Relaxed structures: V6MoAl

In V6MoAl, one Al atom in 4 was replaced by Si, Ni or Ga. All runs used one cell of 32 atoms, in which the atoms and the lattice relaxed.

V6MoAl (Amm2), relaxed in r2SCAN:
{"group": "Amm2", "cell": {"a": 4.212, "b": 6.076, "c": 8.565}, "sites": [["Al", "2b", 0.5, 0, 0.2407], ["Mo", "2a", 0, 0, 0.4832], ["V", "2a", 0, 0, 0.0003], ["V", "2b", 0.5, 0, 0.7455], ["V", "4d", 0, 0.2276, 0.743], ["V", "4e", 0.5, 0.2494, 0.9925]]}

V6MoAl (Amm2), relaxed in PBEsol:
{"group": "Amm2", "cell": {"a": 4.186, "b": 6.034, "c": 8.498}, "sites": [["Al", "2b", 0.5, 0, 0.241], ["Mo", "2a", 0, 0, 0.4831], ["V", "2a", 0, 0, 0.0003], ["V", "2b", 0.5, 0, 0.7453], ["V", "4d", 0, 0.2275, 0.743], ["V", "4e", 0.5, 0.2488, 0.9925]]}

V6MoAl (Amm2), relaxed in r2SCAN+rVV10:
{"group": "Amm2", "cell": {"a": 4.205, "b": 6.061, "c": 8.542}, "sites": [["Al", "2b", 0.5, 0, 0.2407], ["Mo", "2a", 0, 0, 0.4832], ["V", "2a", 0, 0, 0.0003], ["V", "2b", 0.5, 0, 0.7456], ["V", "4d", 0, 0.2281, 0.7429], ["V", "4e", 0.5, 0.2493, 0.9925]]}

V6MoAl (Amm2), relaxed in HSE06:
{"group": "Amm2", "cell": {"a": 4.141, "b": 6.043, "c": 8.631}, "sites": [["Al", "2b", 0.5, 0, 0.2408], ["Mo", "2a", 0, 0, 0.4825], ["V", "2a", 0, 0, 0.0014], ["V", "2b", 0.5, 0, 0.7441], ["V", "4d", 0, 0.223, 0.7432], ["V", "4e", 0.5, 0.2485, 0.9928]]}

V6MoAl (Amm2), relaxed in HISS:
{"group": "Amm2", "cell": {"a": 4.057, "b": 6.064, "c": 8.752}, "sites": [["Al", "2b", 0.5, 0, 0.2417], ["Mo", "2a", 0, 0, 0.4837], ["V", "2a", 0, 0, 0.0007], ["V", "2b", 0.5, 0, 0.7434], ["V", "4d", 0, 0.2202, 0.7424], ["V", "4e", 0.5, 0.2472, 0.9932]]}

Si substituting for Al in V6MoAl (Amm2), 1 in 4, relaxed in r2SCAN:
{"group": "Cmm2", "cell": {"a": 8.432, "b": 12.112, "c": 8.524}, "sites": [["Al", "2a", 0, 0, 0.7591], ["Al", "4e", 0, 0.2513, 0.2591], ["Mo", "4c", 0.25, 0.25, 0.0165], ["Mo", "4d", 0.2494, 0.5, 0.5173], ["Si", "2b", 0, 0.5, 0.7588], ["V", "2a", 0, 0, 0.2545], ["V", "2b", 0, 0.5, 0.2544], ["V", "4c", 0.25, 0.25, 0.5008], ["V", "4d", 0.2485, 0.5, 0.9981], ["V", "4e", 0, 0.1249, 0.0073], ["V", "4e", 0, 0.1255, 0.5072], ["V", "4e", 0, 0.2503, 0.7548], ["V", "4e", 0, 0.3753, 0.5112], ["V", "4e", 0, 0.3766, 0.0038], ["V", "8f", 0.2475, 0.3659, 0.7571], ["V", "8f", 0.2498, 0.1141, 0.2574]]}

Si substituting for Al in V6MoAl (Amm2), 1 in 4, relaxed in PBEsol:
{"group": "Cmm2", "cell": {"a": 8.375, "b": 12.032, "c": 8.462}, "sites": [["Al", "2a", 0, 0, 0.7587], ["Al", "4e", 0, 0.2514, 0.2588], ["Mo", "4c", 0.25, 0.25, 0.0165], ["Mo", "4d", 0.2495, 0.5, 0.5172], ["Si", "2b", 0, 0.5, 0.7585], ["V", "2a", 0, 0, 0.2548], ["V", "2b", 0, 0.5, 0.2548], ["V", "4c", 0.25, 0.25, 0.5006], ["V", "4d", 0.2487, 0.5, 0.9983], ["V", "4e", 0, 0.1246, 0.0073], ["V", "4e", 0, 0.1259, 0.5073], ["V", "4e", 0, 0.2502, 0.7551], ["V", "4e", 0, 0.3751, 0.5112], ["V", "4e", 0, 0.3769, 0.0038], ["V", "8f", 0.2475, 0.3657, 0.7573], ["V", "8f", 0.2498, 0.114, 0.2573]]}

Si substituting for Al in V6MoAl (Amm2), 1 in 4, relaxed in r2SCAN+rVV10:
{"group": "Cmm2", "cell": {"a": 8.417, "b": 12.081, "c": 8.503}, "sites": [["Al", "2a", 0, 0, 0.759], ["Al", "4e", 0, 0.2513, 0.2591], ["Mo", "4c", 0.25, 0.25, 0.0165], ["Mo", "4d", 0.2494, 0.5, 0.5172], ["Si", "2b", 0, 0.5, 0.7588], ["V", "2a", 0, 0, 0.2545], ["V", "2b", 0, 0.5, 0.2544], ["V", "4c", 0.25, 0.25, 0.5007], ["V", "4d", 0.2486, 0.5, 0.9981], ["V", "4e", 0, 0.1249, 0.0073], ["V", "4e", 0, 0.1256, 0.5073], ["V", "4e", 0, 0.2504, 0.7547], ["V", "4e", 0, 0.3753, 0.511], ["V", "4e", 0, 0.3766, 0.0039], ["V", "8f", 0.2476, 0.3661, 0.7572], ["V", "8f", 0.2498, 0.1143, 0.2574]]}

Si substituting for Al in V6MoAl (Amm2), 1 in 4, relaxed in HSE06:
{"group": "Cmm2", "cell": {"a": 8.318, "b": 12.046, "c": 8.563}, "sites": [["Al", "2a", 0, 0, 0.7589], ["Al", "4e", 0, 0.251, 0.259], ["Mo", "4c", 0.25, 0.25, 0.017], ["Mo", "4d", 0.2491, 0.5, 0.5177], ["Si", "2b", 0, 0.5, 0.7587], ["V", "2a", 0, 0, 0.2554], ["V", "2b", 0, 0.5, 0.2552], ["V", "4c", 0.25, 0.25, 0.5012], ["V", "4d", 0.248, 0.5, 0.9962], ["V", "4e", 0, 0.1245, 0.0068], ["V", "4e", 0, 0.1258, 0.5072], ["V", "4e", 0, 0.2505, 0.756], ["V", "4e", 0, 0.3746, 0.5116], ["V", "4e", 0, 0.3766, 0.0032], ["V", "8f", 0.2472, 0.3649, 0.7561], ["V", "8f", 0.2499, 0.3882, 0.2581]]}

Si substituting for Al in V6MoAl (Amm2), 1 in 4, relaxed in HISS:
{"group": "Cmm2", "cell": {"a": 8.192, "b": 12.033, "c": 8.656}, "sites": [["Al", "2a", 0, 0, 0.7578], ["Al", "4e", 0, 0.2506, 0.2584], ["Mo", "4c", 0.25, 0.25, 0.0159], ["Mo", "4d", 0.2487, 0.5, 0.5178], ["Si", "2b", 0, 0.5, 0.7581], ["V", "2a", 0, 0, 0.2558], ["V", "2b", 0, 0.5, 0.2556], ["V", "4c", 0.25, 0.25, 0.5035], ["V", "4d", 0.2474, 0.5, 0.994], ["V", "4e", 0, 0.1239, 0.0061], ["V", "4e", 0, 0.1265, 0.5072], ["V", "4e", 0, 0.2512, 0.7571], ["V", "4e", 0, 0.3739, 0.5111], ["V", "4e", 0, 0.3767, 0.0032], ["V", "8f", 0.2471, 0.3653, 0.7558], ["V", "8f", 0.2499, 0.3894, 0.2595]]}

Ni substituting for Al in V6MoAl (Amm2), 1 in 4, relaxed in r2SCAN:
{"group": "Cmm2", "cell": {"a": 8.416, "b": 12.083, "c": 8.523}, "sites": [["Al", "2a", 0, 0, 0.7591], ["Al", "4e", 0, 0.2521, 0.2588], ["Mo", "4c", 0.25, 0.25, 0.0141], ["Mo", "4d", 0.25, 0, 0.5162], ["Ni", "2b", 0, 0.5, 0.7613], ["V", "2a", 0, 0, 0.2549], ["V", "2b", 0, 0.5, 0.2542], ["V", "4c", 0.25, 0.25, 0.5012], ["V", "4d", 0.2492, 0, 0.0025], ["V", "4e", 0, 0.1252, 0.0065], ["V", "4e", 0, 0.1262, 0.5084], ["V", "4e", 0, 0.2475, 0.7537], ["V", "4e", 0, 0.3757, 0.5117], ["V", "4e", 0, 0.3778, 0.0022], ["V", "8f", 0.2471, 0.3675, 0.7573], ["V", "8f", 0.2494, 0.1145, 0.257]]}

Ni substituting for Al in V6MoAl (Amm2), 1 in 4, relaxed in PBEsol:
{"group": "Cmm2", "cell": {"a": 8.359, "b": 12.0, "c": 8.463}, "sites": [["Al", "2a", 0, 0, 0.7587], ["Al", "4e", 0, 0.2518, 0.2586], ["Mo", "4c", 0.25, 0.25, 0.0142], ["Mo", "4d", 0.2497, 0.5, 0.5163], ["Ni", "2b", 0, 0.5, 0.7604], ["V", "2a", 0, 0, 0.2551], ["V", "2b", 0, 0.5, 0.2545], ["V", "4c", 0.25, 0.25, 0.5015], ["V", "4d", 0.2497, 0, 0.0017], ["V", "4e", 0, 0.1249, 0.0065], ["V", "4e", 0, 0.1265, 0.5085], ["V", "4e", 0, 0.2481, 0.7542], ["V", "4e", 0, 0.3755, 0.5118], ["V", "4e", 0, 0.3778, 0.0023], ["V", "8f", 0.247, 0.3672, 0.7573], ["V", "8f", 0.2495, 0.1142, 0.257]]}

Ni substituting for Al in V6MoAl (Amm2), 1 in 4, relaxed in r2SCAN+rVV10:
{"group": "Cmm2", "cell": {"a": 8.399, "b": 12.055, "c": 8.5}, "sites": [["Al", "2a", 0, 0, 0.759], ["Al", "4e", 0, 0.2521, 0.2588], ["Mo", "4c", 0.25, 0.25, 0.0141], ["Mo", "4d", 0.25, 0.5, 0.5162], ["Ni", "2b", 0, 0.5, 0.7612], ["V", "2a", 0, 0, 0.2548], ["V", "2b", 0, 0.5, 0.2541], ["V", "4c", 0.25, 0.25, 0.5012], ["V", "4d", 0.2492, 0, 0.0024], ["V", "4e", 0, 0.1252, 0.0064], ["V", "4e", 0, 0.1263, 0.5084], ["V", "4e", 0, 0.2476, 0.7537], ["V", "4e", 0, 0.3757, 0.5117], ["V", "4e", 0, 0.3778, 0.0021], ["V", "8f", 0.2471, 0.3677, 0.7573], ["V", "8f", 0.2494, 0.1146, 0.2572]]}

Ni substituting for Al in V6MoAl (Amm2), 1 in 4, relaxed in HSE06:
{"group": "Cmm2", "cell": {"a": 8.305, "b": 12.005, "c": 8.561}, "sites": [["Al", "2a", 0, 0, 0.7588], ["Al", "4e", 0, 0.252, 0.2586], ["Mo", "4c", 0.25, 0.25, 0.0143], ["Mo", "4d", 0.2498, 0.5, 0.517], ["Ni", "2b", 0, 0.5, 0.7619], ["V", "2a", 0, 0, 0.2565], ["V", "2b", 0, 0.5, 0.2558], ["V", "4c", 0.25, 0.25, 0.4998], ["V", "4d", 0.2491, 0, 0.0027], ["V", "4e", 0, 0.1246, 0.006], ["V", "4e", 0, 0.1267, 0.5085], ["V", "4e", 0, 0.2467, 0.7542], ["V", "4e", 0, 0.3752, 0.5102], ["V", "4e", 0, 0.378, 0.0028], ["V", "8f", 0.247, 0.3659, 0.757], ["V", "8f", 0.2493, 0.1131, 0.257]]}

Ni substituting for Al in V6MoAl (Amm2), 1 in 4, relaxed in HISS:
{"group": "Cmm2", "cell": {"a": 8.087, "b": 12.005, "c": 8.759}, "sites": [["Al", "2a", 0, 0, 0.7574], ["Al", "4e", 0, 0.2505, 0.2577], ["Mo", "4c", 0.25, 0.25, 0.0147], ["Mo", "4d", 0.2485, 0.5, 0.5141], ["Ni", "2b", 0, 0.5, 0.761], ["V", "2a", 0, 0, 0.2566], ["V", "2b", 0, 0.5, 0.2565], ["V", "4c", 0.25, 0.25, 0.4984], ["V", "4d", 0.2494, 0.5, 0.0045], ["V", "4e", 0, 0.1235, 0.0055], ["V", "4e", 0, 0.1269, 0.508], ["V", "4e", 0, 0.2447, 0.7556], ["V", "4e", 0, 0.3736, 0.5072], ["V", "4e", 0, 0.3784, 0.0032], ["V", "8f", 0.2412, 0.3649, 0.7567], ["V", "8f", 0.2493, 0.3877, 0.2603]]}

Ga substituting for Al in V6MoAl (Amm2), 1 in 4, relaxed in r2SCAN:
{"group": "Cmm2", "cell": {"a": 8.42, "b": 12.149, "c": 8.557}, "sites": [["Al", "2a", 0, 0, 0.7592], ["Al", "4e", 0, 0.25, 0.2592], ["Ga", "2b", 0, 0.5, 0.7595], ["Mo", "4c", 0.25, 0.25, 0.0166], ["Mo", "4d", 0.2499, 0, 0.5166], ["V", "2a", 0, 0, 0.2546], ["V", "2b", 0, 0.5, 0.2543], ["V", "4c", 0.25, 0.25, 0.4999], ["V", "4d", 0.2497, 0, 0], ["V", "4e", 0, 0.1246, 0.0072], ["V", "4e", 0, 0.1255, 0.508], ["V", "4e", 0, 0.2492, 0.7545], ["V", "4e", 0, 0.3746, 0.5075], ["V", "4e", 0, 0.3752, 0.0072], ["V", "8f", 0.2498, 0.3862, 0.2572], ["V", "8f", 0.25, 0.1361, 0.7568]]}

Ga substituting for Al in V6MoAl (Amm2), 1 in 4, relaxed in PBEsol:
{"group": "Cmm2", "cell": {"a": 8.368, "b": 12.066, "c": 8.489}, "sites": [["Al", "2a", 0, 0, 0.759], ["Al", "4e", 0, 0.25, 0.2589], ["Ga", "2b", 0, 0.5, 0.7591], ["Mo", "4c", 0.25, 0.25, 0.0166], ["Mo", "4d", 0.2499, 0, 0.5166], ["V", "2a", 0, 0, 0.2549], ["V", "2b", 0, 0.5, 0.2546], ["V", "4c", 0.25, 0.25, 0.4999], ["V", "4d", 0.2498, 0, 0], ["V", "4e", 0, 0.1243, 0.0072], ["V", "4e", 0, 0.1258, 0.5081], ["V", "4e", 0, 0.2494, 0.7548], ["V", "4e", 0, 0.3743, 0.5078], ["V", "4e", 0, 0.3755, 0.007], ["V", "8f", 0.2498, 0.3863, 0.2571], ["V", "8f", 0.2499, 0.3639, 0.7569]]}

Ga substituting for Al in V6MoAl (Amm2), 1 in 4, relaxed in r2SCAN+rVV10:
{"group": "Cmm2", "cell": {"a": 8.406, "b": 12.118, "c": 8.532}, "sites": [["Al", "2a", 0, 0, 0.7592], ["Al", "4e", 0, 0.25, 0.2592], ["Ga", "2b", 0, 0.5, 0.7594], ["Mo", "4c", 0.25, 0.25, 0.0166], ["Mo", "4d", 0.2499, 0, 0.5166], ["V", "2a", 0, 0, 0.2546], ["V", "2b", 0, 0.5, 0.2542], ["V", "4c", 0.25, 0.25, 0.4999], ["V", "4d", 0.2498, 0, 0], ["V", "4e", 0, 0.1246, 0.0071], ["V", "4e", 0, 0.1255, 0.508], ["V", "4e", 0, 0.2492, 0.7545], ["V", "4e", 0, 0.3745, 0.5076], ["V", "4e", 0, 0.3752, 0.0071], ["V", "8f", 0.2498, 0.386, 0.2573], ["V", "8f", 0.25, 0.3642, 0.7569]]}

Ga substituting for Al in V6MoAl (Amm2), 1 in 4, relaxed in HSE06:
{"group": "Cmm2", "cell": {"a": 8.278, "b": 12.084, "c": 8.628}, "sites": [["Al", "2a", 0, 0, 0.7592], ["Al", "4e", 0, 0.2498, 0.2591], ["Ga", "2b", 0, 0.5, 0.7592], ["Mo", "4c", 0.25, 0.25, 0.0172], ["Mo", "4d", 0.2499, 0, 0.5172], ["V", "2a", 0, 0, 0.256], ["V", "2b", 0, 0.5, 0.2557], ["V", "4c", 0.25, 0.25, 0.499], ["V", "4d", 0.2497, 0, 0.9988], ["V", "4e", 0, 0.1241, 0.007], ["V", "4e", 0, 0.126, 0.5079], ["V", "4e", 0, 0.2494, 0.7558], ["V", "4e", 0, 0.3739, 0.5066], ["V", "4e", 0, 0.3753, 0.0074], ["V", "8f", 0.2496, 0.1386, 0.7565], ["V", "8f", 0.2497, 0.3885, 0.2573]]}

Ga substituting for Al in V6MoAl (Amm2), 1 in 4, relaxed in HISS:
{"group": "Cmm2", "cell": {"a": 8.111, "b": 12.121, "c": 8.739}, "sites": [["Al", "2a", 0, 0, 0.7582], ["Al", "4e", 0, 0.2495, 0.2582], ["Ga", "2b", 0, 0.5, 0.7581], ["Mo", "4c", 0.25, 0.25, 0.0165], ["Mo", "4d", 0.2498, 0.5, 0.5163], ["V", "2a", 0, 0, 0.2564], ["V", "2b", 0, 0.5, 0.2561], ["V", "4c", 0.25, 0.25, 0.4995], ["V", "4d", 0.2499, 0.5, 0.9993], ["V", "4e", 0, 0.1233, 0.0067], ["V", "4e", 0, 0.1262, 0.5073], ["V", "4e", 0, 0.2495, 0.7567], ["V", "4e", 0, 0.3732, 0.5064], ["V", "4e", 0, 0.3761, 0.0069], ["V", "8f", 0.2492, 0.3897, 0.2588], ["V", "8f", 0.2499, 0.1399, 0.7563]]}
